Crystal record: Mg4Ag5Bi (P4/mmm)

The starting structure is a calculated one from the Alexandria database (agm003643689).

How was it computed?
Structure relaxed by r2SCAN in our DFT code. Relaxed separately: PBEsol (our DFT code) and the machine-learned potential PET-OMat-S.

Computing times, on virtual CPUs of a shared AMD EPYC server
Method | k-points | One run
r2SCAN (our DFT code) | 9×9×2 | 54 s on 1 CPU
r2SCAN (VASP) | 9×9×2 | not given
PBEsol (our DFT code) | 9×9×2 | 30 s on 1 CPU
HLE17 (VASP) | 9×9×2 | not given
r2SCAN+D4+SOC (our DFT code) | 9×9×2 | 64 s on 2 CPUs
HISS (our DFT code) | 9×9×2 | 62 s on 6 CPUs
HSE06 (our DFT code) | 9×9×2 | 71 s on 6 CPUs
PET-OMat-S | n/a | under 1 s on 1 CPU
One run is the wall time to compute the 10-atom cell from scratch, at fixed geometry with those k-points, plus any analysis of its bands, orbitals and charges, which differs between methods.

The density of states is a broadened average over interpolated bands, and can be 20% or more from the value at the Fermi level itself.

Where are the atoms?
data_Mg4Ag5Bi
_symmetry_space_group_name_H-M 'P4/mmm'
_symmetry_Int_Tables_number 123
_cell_length_a 3.385
_cell_length_b 3.385
_cell_length_c 16.907
_cell_angle_alpha 90
_cell_angle_beta 90
_cell_angle_gamma 90
loop_
_atom_site_label
_atom_site_fract_x
_atom_site_fract_y
_atom_site_fract_z
Mg1 0 0 0.0945
Mg2 0 0 0.2822
Ag1 0.5 0.5 0
Ag2 0.5 0.5 0.1905
Ag3 0.5 0.5 0.3733
Bi1 0 0 0.5

What is known of its stability?
At 0 K, PBEsol finds no imaginary vibration at the zone centre, though PET-OMat-S finds a vibration that is very soft or unstable.

What does the calculation predict?
Property | r2SCAN | PBEsol | PET-OMat-S
Formation energy (eV/atom) | −0.122 | −0.171 | −0.175
Volume per atom (Å³) | 19.37 | 18.91 | 19.86
Bulk modulus (GPa) | n/a | 73 | 59
Density of states at E_F (states/eV per atom) | 0.32 | 0.33 | n/a
Highest phonon at Γ (cm⁻¹) | n/a | 258 | 234

It has no band gap in r2SCAN. It has none in HISS or HSE06 either.